Relaxed structures: MgScGaO4

Films of MgScGaO4 with (11-20) faces were cut to different thicknesses. Each has the bulk's composition, and bare surfaces. The in-plane lattice was held at the bulk's, and all atoms relaxed.

The (11-20) surface of MgScGaO4 (R3m), 4.9 Å film, relaxed in PBEsol (VASP):
21
Lattice="8.5629 0 0 -1.2713 5.5715 0 0 0 16.2994" pbc="T T F"
O 2.796 3.666 6.39
O 6.439 4.274 6.44
Mg 2.649 1.712 6.539
O 4.831 1.912 6.484
O 0.676 1.372 6.601
Ga 4.654 3.789 6.593
Sc 7.801 2.769 6.676
Sc 0.031 0.117 8.15
O 3.109 0.695 8.15
Ga 5.08 1.107 8.15
O 7.067 1.65 8.15
O 0.039 3.918 8.15
Mg 2.082 4.35 8.15
O 4.376 4.887 8.15
Sc 7.801 2.769 9.623
O 0.676 1.372 9.698
Ga 4.654 3.789 9.707
Mg 2.649 1.712 9.76
O 4.831 1.912 9.815
O 2.796 3.666 9.91
O 6.439 4.274 9.86

The (11-20) surface of MgScGaO4 (R3m), 6.6 Å film, relaxed in PBEsol (VASP):
28
Lattice="8.5629 0 0 -1.2713 5.5715 0 0 0 17.949" pbc="T T F"
O 2.826 3.676 6.329
O 4.917 1.948 6.454
O 6.415 4.339 6.514
O 0.691 1.396 6.604
Mg 2.655 1.737 6.556
Ga 4.647 3.804 6.632
Sc 7.748 2.723 6.799
Sc 0.014 0.03 7.97
Ga 5.154 1.126 8.094
O 0.05 3.929 8.102
Mg 2.03 4.358 8.05
O 3.18 0.736 8.159
O 7.097 1.563 8.233
O 4.253 4.848 8.223
O 4.888 2.063 9.726
O 6.461 4.349 9.716
O 0.685 1.143 9.847
O 2.545 3.522 9.79
Mg 2.666 1.572 9.899
Ga 4.518 3.912 9.855
Sc -0.622 2.816 9.979
Sc 7.112 5.509 11.15
Ga 5.282 1.019 11.317
O 0.056 4.182 11.345
O 7.051 1.553 11.435
Mg 2.019 4.523 11.393
O 4.281 4.734 11.495
O 3.462 0.89 11.62

The (11-20) surface of MgScGaO4 (R3m), 8.2 Å film, relaxed in PBEsol (VASP):
35
Lattice="8.5629 0 0 -1.2713 5.5715 0 0 0 19.5987" pbc="T T F"
O 2.898 3.566 6.333
O 5.384 2.043 6.513
O 6.398 4.458 6.506
O 0.509 1.401 6.605
Mg 2.382 1.732 6.555
Ga 4.691 3.802 6.613
Sc 7.525 2.669 6.782
O 3.254 0.783 7.998
O 0.042 3.922 8.043
Mg 2.047 4.369 8.03
Sc 8.523 0.008 8.104
Ga 5.192 1.146 8.133
O 4.23 4.846 8.211
O 7.097 1.578 8.397
O 0.773 1.064 9.799
Mg 2.678 1.563 9.799
O 4.75 2.037 9.799
Sc -0.437 2.811 9.799
O 2.478 3.535 9.799
Ga 4.626 3.943 9.799
O 6.508 4.329 9.799
O 7.097 1.578 11.202
O 4.23 4.846 11.388
Sc 8.523 0.008 11.495
Ga 5.192 1.146 11.465
O 3.254 0.783 11.601
O 0.042 3.922 11.556
Mg 2.047 4.369 11.569
Sc 7.525 2.669 12.816
O 0.509 1.401 12.993
Mg 2.382 1.732 13.044
Ga 4.691 3.802 12.986
O 5.384 2.043 13.085
O 6.398 4.458 13.092
O 2.898 3.566 13.265
